Relaxed structures: Hg2MoO4

In Hg2MoO4, every Mo atom was replaced by Cr or W. Each began in the structure of Hg2MoO4, and the atoms and the lattice relaxed within its symmetry.

Hg2CrO4 (C2/c), relaxed in rev-vdW-DF2 (VASP):
{"group": "C2/c", "cell": {"a": 7.335, "b": 13.657, "c": 5.374, "beta": 120.21}, "sites": [["Cr", "4e", 0, 0.1416, 0.25], ["Hg", "8f", 0.1296, 0.3941, 0.0262], ["O", "8f", 0.1108, 0.21, 0.1131], ["O", "8f", 0.1876, 0.0705, 0.5123]]}

Hg2WO4 (C2/c), relaxed in r2SCAN+rVV10 (VASP):
{"group": "C2/c", "cell": {"a": 8.729, "b": 11.464, "c": 4.928, "beta": 113.99}, "sites": [["Hg", "8f", 0.1391, 0.3903, 0.9814], ["O", "8f", 0.1318, 0.0493, 0.6496], ["O", "8f", 0.1459, 0.1953, 0.2036], ["W", "4e", 0, 0.0984, 0.25]]}

Hg2WO4 (C2/c), relaxed in rev-vdW-DF2 (VASP):
{"group": "C2/c", "cell": {"a": 8.808, "b": 11.602, "c": 4.969, "beta": 114.33}, "sites": [["Hg", "8f", 0.1401, 0.3891, 0.9816], ["O", "8f", 0.1313, 0.0488, 0.6503], ["O", "8f", 0.1455, 0.1942, 0.2056], ["W", "4e", 0, 0.0975, 0.25]]}

Hg2CrO4 (C2/c), held on the lattice of Hg2MoO4, relaxed in r2SCAN+rVV10 (VASP):
{"group": "C2/c", "cell": {"a": 8.716, "b": 11.577, "c": 4.896, "beta": 114.26}, "sites": [["Cr", "4e", 0, 0.1302, 0.25], ["Hg", "8f", 0.1504, 0.404, 0.9793], ["O", "8f", 0.1091, 0.2105, 0.1136], ["O", "8f", 0.1471, 0.0566, 0.536]]}

Hg2CrO4 (C2/c), held on the lattice of Hg2MoO4, relaxed in rev-vdW-DF2 (VASP):
{"group": "C2/c", "cell": {"a": 8.805, "b": 11.705, "c": 4.94, "beta": 114.68}, "sites": [["Cr", "4e", 0, 0.1314, 0.25], ["Hg", "8f", 0.1493, 0.4044, 0.986], ["O", "8f", 0.1066, 0.2108, 0.114], ["O", "8f", 0.1461, 0.0572, 0.5328]]}
